Relaxed structures: Ti2CuAl

One point defect at a time was put into Ti2CuAl: Ti-on-Al antisite; Cu vacancy; Ti-on-Cu antisite. The perfect cell has 32 atoms. Its lattice was held, and the atoms relaxed.

A neutral Ti-on-Al antisite in Ti2CuAl (Pmmm), 32-atom cell, relaxed in PBEsol (VASP):
{"group": "Fmmm", "cell": {"a": 10.558, "b": 11.52, "c": 15.486}, "sites": [["Al", "4a", 0, 0, 0], ["Al", "8c", 0, 0.25, 0.25], ["Al", "8h", 0, 0.2495, 0], ["Al", "8i", 0, 0, 0.2503], ["Cu", "8d", 0.25, 0, 0.25], ["Cu", "8e", 0.25, 0.25, 0], ["Cu", "8f", 0.25, 0.25, 0.25], ["Cu", "8g", 0.2463, 0, 0], ["Ti", "4b", 0, 0, 0.5], ["Ti", "32p", 0.1268, 0.1257, 0.375], ["Ti", "32p", 0.1285, 0.1245, 0.1258]]}

A neutral Ti-on-Cu antisite in Ti2CuAl (Pmmm), 32-atom cell, relaxed in PBEsol (VASP):
{"group": "Fmmm", "cell": {"a": 10.558, "b": 11.52, "c": 15.486}, "sites": [["Al", "8d", 0.25, 0, 0.25], ["Al", "8e", 0.25, 0.25, 0], ["Al", "8f", 0.25, 0.25, 0.25], ["Al", "8g", 0.2416, 0, 0.5], ["Cu", "4b", 0, 0, 0.5], ["Cu", "8c", 0, 0.25, 0.25], ["Cu", "8h", 0, 0.2481, 0], ["Cu", "8i", 0, 0, 0.2477], ["Ti", "4a", 0, 0, 0], ["Ti", "32p", 0.1184, 0.1251, 0.3736], ["Ti", "32p", 0.1262, 0.1247, 0.1254]]}
